Computed properties of CoRuBr6 (C2/m)

This crystal was derived from CuRuBr6 (C2/m) by replacing Cu by Co. Under r2SCAN+rVV10, the cell relaxed in another spin state than its last run found. The relaxed state has a net moment of 3.5 μB per cell, against 4.9, and lies 0.286 eV per cell higher. The last r2SCAN+rVV10 run on this cell left a force of 0.64 eV/Å and a stress of 2.7 GPa, so it isn't at rest in the electronic state that this run found. That state may be a false one, with values that are far off.

Method
We optimised the atoms and lattice with plane-wave r2SCAN+rVV10 in VASP, keeping the symmetry. For comparison we relaxed it with rev-vdW-DF2 (VASP).

Computing times, on virtual CPUs of a shared Intel Xeon server
Method | k-points | One run
r2SCAN+rVV10 (VASP) | 7×7×6 | 62 min on 16 CPUs
rev-vdW-DF2 (VASP) | 7×7×6 | 3.2 min on 16 CPUs
HSE06 (VASP) | 4×4×3 | 32 min on 16 CPUs
One run is the wall time to compute the 8-atom cell from scratch, at fixed geometry with those k-points, plus any analysis of its bands, orbitals and charges, which differs between methods.

r2SCAN+rVV10 tends to overstate a metal's moments. r2SCAN+rVV10 often misses the gap of magnetic compounds like this one. The formation energy's elemental references include the Br2 molecule. The density of states is a broadened average over interpolated bands, and can be 20% or more from the value at the Fermi level itself. Bulk CoRuBr6 was computed with parallel spins. At its relaxed geometry under rev-vdW-DF2, one antiparallel start ends about 65 meV per magnetic atom higher, and no other order was tried. That test may not hold for r2SCAN+rVV10, which finds much larger moments.

Structure
The crystal is monoclinic (C2/m). Its primitive cell in POSCAR format:
CoRuBr6
1.0
3.1715 -5.4475 -0.288
3.1715 5.4475 -0.288
-3.5192 0 6.2943
Co Br Ru
1 6 1
Direct
0 0 0
0.4652 0.4652 0.7345
0.5348 0.5348 0.2655
0.85 0.1566 0.242
0.15 0.8434 0.758
0.8434 0.15 0.758
0.1566 0.85 0.242
0 0 0.5

Properties
Formation energy (eV/atom): r2SCAN+rVV10 gives −0.625
Spin moment per atom (μB): r2SCAN+rVV10 gives 0.61, rev-vdW-DF2 gives 0.36
Volume per atom (Å³): r2SCAN+rVV10 gives 25.81
Density of states at E_F (states/eV per atom): r2SCAN+rVV10 gives 0.21, rev-vdW-DF2 gives 0.76

It has no band gap in r2SCAN+rVV10, and the states at the Fermi level are mainly Br p, Ru d and Co d. Local-orbital LDA in the program SIESTA disagrees on the density of states at E_F, giving 1.23 states/eV per atom. All-electron LDA in the program FLEUR disagrees on the density of states at E_F, giving 1.13 states/eV per atom. PBEsol+DMFT in the program w2dynamics has no result, as it moved more charge than its fixed density allows.